Magnetic moments of Sc3Nb3Ni10B4 (Amm2)

The starting structure is that of Sc3Nb3Ru10B4 (Amm2), with Ru replaced by Ni.

Method
VASP relaxed the atoms and the lattice in PBE, with PBE PAW potentials (B, Sc_sv, Ni_pv, Nb_pv), a 520 eV cutoff, Gaussian smearing of 0.1 eV and 9×3×3 k-points along the computed cell's own vectors. The spins are collinear and spin–orbit coupling is left out, so no moment has an orbital part. An atom's moment is the part within a sphere round it, so the atoms' moments needn't add up to the cell's.

Computing times, on virtual CPUs of a shared server
Method | k-points | Work | Runs | Total CPU time
PBE (VASP) | 9×3×3 | 1 cell of 20 atoms, relaxed | 7 | 6.8 h
A total includes any relaxation, mostly from another method's geometry, and further runs for band edges, spin states, other properties or references, whose cells and meshes can differ.

A machine-learned potential finds that the relaxed structure, once disturbed, distorts and gains about 32 meV per atom or more. The PBE formation energy is against the pure elements, each relaxed by the same method, and has no fitted corrections. In a test on known compounds, such values lay typically 0.05 eV per atom from measured enthalpies, and over 0.18 in one case of ten. It doesn't show whether the crystal is stable against other compounds.

Structure
The crystal is orthorhombic (Amm2). Its 20-atom cell in extended XYZ format, in Å:
20
Lattice="2.9218 0 0 0 6.5587 6.3911 0 -6.5587 6.3911" pbc="T T T"
B 0 0 8.022
B 0 0 5.014
B 0 -5.063 6.272
B 0 5.063 6.272
Sc 0 0 2.291
Sc 0 -2.359 6.415
Sc 0 2.359 6.415
Ni 1.461 0 6.54
Ni 1.461 0 12.74
Ni 1.461 -1.321 8.675
Ni 1.461 1.27 4.367
Ni 1.461 -4.438 4.957
Ni 1.461 4.401 7.53
Ni 1.461 -4.401 7.53
Ni 1.461 4.438 4.957
Ni 1.461 -1.27 4.367
Ni 1.461 1.321 8.675
Nb 0 3.151 3.139
Nb 0 -3.151 3.139
Nb 0 0 10.504

Spin moments in μB, in the same order of atoms:
PBE: 0.00 0.00 0.00 0.00 0.00 0.00 0.00 0.00 0.00 0.00 0.00 0.00 0.00 0.00 0.00 0.00 0.00 0.00 0.00 0.00

Results
Property | Method and value
Net spin moment of the 20-atom cell | PBE gives 0.00 μB
Formation energy | PBE gives −0.372 eV/atom
Volume | PBE gives 12.25 Å³ per atom

In PBE the state given has no atom with a moment of 0.1 μB or more, and no gap or one of under 0.1 eV. Its spins started with sizes of 1.5 μB on Ni. The crystal was first relaxed from a start with parallel spins, and two other patterns of signs were then tried at that geometry. Both ended with much the same moments as the first. An order that wasn't tried may lie lower. The relaxation kept the symmetry of the atoms and their starting spins. Any distortions of under 0.02 Å were then averaged out.